Mg3Y6Cu2Ni (Cmmm)

This crystal was built from MgY2Cu (P4/mmm) by replacing 33.3% of the Cu by Ni in an ordered pattern.

r2SCAN: meta-GGA DFT (our DFT code), gave the structure
HSE06: hybrid DFT (our DFT code), relaxed for itself
PBEsol: plane-wave DFT (our DFT code), relaxed for itself
MACE-MPA-0: machine-learned potential, relaxed for itself

Computing times, on virtual CPUs of a shared AMD EPYC server
Method | k-points | One run
r2SCAN (our DFT code) | 7×7×4 | 1.7 min on 1 CPU
PBEsol (our DFT code) | 7×7×4 | 66 s on 1 CPU
r2SCAN+rVV10 (our DFT code) | 7×7×4 | 73 s on 1 CPU
HSE06 (our DFT code) | 7×7×4 | 59 s on 12 CPUs
MACE-MPA-0 | n/a | under 1 s on 1 CPU
One run is the wall time to compute the 12-atom cell from scratch, at fixed geometry with those k-points, plus any analysis of its bands, orbitals and charges, which differs between methods.

The properties listed below are for a state with no moment on Ni. HSE06 tends to make a metal's bands too wide and its moments too large, so a GGA is often nearer to measurement. The density of states is a broadened average over interpolated bands, and can be 20% or more from the value at the Fermi level itself.

The crystal is orthorhombic (Cmmm). Its primitive cell in extended XYZ format, in Å:
12
Lattice="3.4787 3.4787 0 -6.9543 3.4756 0 0 0 7.9789" pbc="T T T"
Mg 1.739 1.739 0
Mg -1.743 5.222 0
Mg -1.733 1.733 0
Ni 1.739 1.739 3.989
Cu -1.688 5.167 3.989
Cu -1.788 1.788 3.989
Y 0 0 2.363
Y -3.508 3.508 2.334
Y 0.033 3.446 2.334
Y 0 0 5.616
Y -3.508 3.508 5.645
Y 0.033 3.446 5.645

At 0 K, r2SCAN finds no imaginary vibration at the zone centre. Its r2SCAN energy of mixing from MgY2Cu and MgY2Ni in the P4/mmm structure is −4 meV/atom.

Formation energy (eV/atom): r2SCAN gives −0.197, HSE06 gives −0.213, PBEsol gives −0.179, MACE-MPA-0 gives −0.189
Volume per atom (Å³): r2SCAN gives 24.12, HSE06 gives 24.40, PBEsol gives 23.28, MACE-MPA-0 gives 24.06
Bulk modulus (GPa): PBEsol gives 52, MACE-MPA-0 gives 51
Density of states within 0.4 eV of E_F (states/eV per atom): r2SCAN gives 0.70, HSE06 gives 0.56, PBEsol gives 0.85

It has no band gap in r2SCAN. It has none in HSE06 either. Local-orbital PBEsol in the program CP2K has no result, as its relaxation didn't settle in 14 steps.